Relaxed structures: SnSi2Ge3

The amount of Ga in strained SnSi2Ge3 was varied, by putting it in place of one Si atom in cells of 30 and 12 atoms. In each cell the atoms and the lattice normal to the strained plane relaxed.

Ga substituting for Si in SnSi2Ge3 (I-4m2), under +1% of biaxial strain in the (001) plane, 10% Ga, relaxed in PBEsol:
30
Lattice="-8.1693 4.0846 0 -4.0846 -8.1693 0 -6.127 -2.0423 8.5482" pbc="T T T"
Ge -8.157 -6.14 1.592
Ge -4.072 -6.113 1.633
Ge -8.182 -2.057 1.633
Ge -4.097 -2.029 1.592
Ge -8.169 2.042 1.617
Si -12.251 -4.088 2.937
Si -8.182 -4.111 2.936
Si -4.072 -4.058 2.936
Si -8.173 0.004 2.937
Si -4.085 0 2.933
Ge -14.295 -4.057 4.279
Ge -10.216 -4.119 4.277
Ge -6.127 -4.085 4.27
Ge -10.208 0.035 4.277
Ge -6.128 -0.028 4.279
Si -10.232 -6.15 5.598
Si -14.276 -6.104 5.598
Si -6.095 -2.057 5.634
Si -14.328 -2.028 5.634
Ga -10.212 -2.042 5.613
Ge -16.301 -6.13 6.931
Ge -12.254 -6.127 6.944
Ge -8.207 -6.124 6.931
Ge -12.296 -2.038 6.928
Ge -8.127 -2.047 6.928
Sn -12.224 -8.187 8.547
Sn -16.339 -4.085 8.545
Sn -12.284 -4.067 8.547
Sn -8.16 -4.079 8.546
Sn -12.263 -0.006 8.546

Ga substituting for Si in SnSi2Ge3 (I-4m2), under +1% of biaxial strain in the (001) plane, 25% Ga, relaxed in PBEsol:
12
Lattice="-4.0846 4.0846 0 -4.0846 -4.0846 0 -2.0423 -2.0423 8.6281" pbc="T T T"
Sn -6.127 -2.042 0.02
Ge -4.064 -2.056 1.64
Ge -4.106 2.056 1.64
Si -4.085 -4.085 2.977
Si -4.085 0 2.956
Ge -6.13 -4.064 4.312
Ge -6.124 -0.02 4.312
Si -6.127 -2.042 5.67
Ga -2.042 -2.042 5.662
Ge -8.149 -2.052 6.985
Ge -4.105 -2.032 6.985
Sn -4.085 -4.085 8.61
